Relaxed structures from a DFT study of 3C-SiC (F-43m) with Bi on 3.7% of the Si sites (1.8×10²¹ cm⁻³); periodic array of neutral dopants, at the undoped r2SCAN lattice

They can include metastable forms, forms that only their symmetry keeps from distorting, and reference structures, such as a clean host or a free molecule. Many lattices were held, and may come from another functional.

A doped cell (BiSi26C27), relaxed in r2SCAN on the undoped crystal's lattice:
{"group": "F-43m", "cell": {"a": 13.07}, "sites": [["Bi", "4a", 0, 0, 0], ["C", "4c", 0.25, 0.25, 0.25], ["C", "16e", 0.0833, 0.0833, 0.5833], ["C", "16e", 0.0937, 0.0937, 0.9063], ["C", "24g", 0.0838, 0.25, 0.75], ["C", "48h", 0.0832, 0.0832, 0.2498], ["Si", "16e", 0.1665, 0.1665, 0.6665], ["Si", "16e", 0.1667, 0.1667, 0.3333], ["Si", "24f", 0, 0, 0.3337], ["Si", "48h", 0.0003, 0.1696, 0.1696]]}
